Relaxed structures: Sr4MoWCr2O12

In Sr4MoWCr2O12, every Sr atom was replaced by Ba or Pb. Each began in the structure of Sr4MoWCr2O12, and the atoms and the lattice relaxed within its symmetry.

Sr4MoWCr2O12 (I4/mmm), spin-polarized, not the ground state, unstable to distortion according to a learned potential, relaxed in rSCAN (VASP) (doubtful):
{"group": "I4/mmm", "cell": {"a": 5.578, "c": 15.591}, "sites": [["Cr", "4e", 0, 0, 0.2508], ["Mo", "2b", 0, 0, 0.5], ["O", "4e", 0, 0, 0.1228], ["O", "4e", 0, 0, 0.3768], ["O", "8f", 0.25, 0.25, 0.25], ["O", "8h", 0.2458, 0.2458, 0], ["Sr", "8g", 0, 0.5, 0.1392], ["W", "2a", 0, 0, 0]]}

Pb4MoWCr2O12 (I4/mmm), spin-polarized, not the ground state, relaxed in rSCAN (VASP) (doubtful):
{"group": "I4/mmm", "cell": {"a": 5.586, "c": 15.804}, "sites": [["Cr", "4e", 0, 0, 0.2509], ["Mo", "2b", 0, 0, 0.5], ["O", "4e", 0, 0, 0.1231], ["O", "4e", 0, 0, 0.3754], ["O", "8f", 0.25, 0.25, 0.25], ["O", "8h", 0.2465, 0.2465, 0], ["Pb", "8g", 0, 0.5, 0.1408], ["W", "2a", 0, 0, 0]]}

Pb4MoWCr2O12 (I4/mmm), spin-polarized, not the ground state, relaxed in PBE (CP2K) (doubtful):
{"group": "I4/mmm", "cell": {"a": 5.647, "c": 15.91}, "sites": [["Cr", "4e", 0, 0, 0.251], ["Mo", "2b", 0, 0, 0.5], ["O", "4e", 0, 0, 0.1222], ["O", "4e", 0, 0, 0.3754], ["O", "8f", 0.25, 0.25, 0.25], ["O", "8h", 0.2449, 0.2449, 0], ["Pb", "8g", 0, 0.5, 0.1395], ["W", "2a", 0, 0, 0]]}

Ba4MoWCr2O12 (I4/mmm), held on the lattice of Sr4MoWCr2O12, spin-polarized, relaxed in LDA (VASP):
{"group": "I4/mmm", "cell": {"a": 5.486, "c": 15.299}, "sites": [["Ba", "8g", 0, 0.5, 0.1329], ["Cr", "4e", 0, 0, 0.2515], ["Mo", "2b", 0, 0, 0.5], ["O", "4e", 0, 0, 0.1259], ["O", "4e", 0, 0, 0.3738], ["O", "8f", 0.25, 0.25, 0.25], ["O", "8h", 0.2485, 0.2485, 0], ["W", "2a", 0, 0, 0]]}
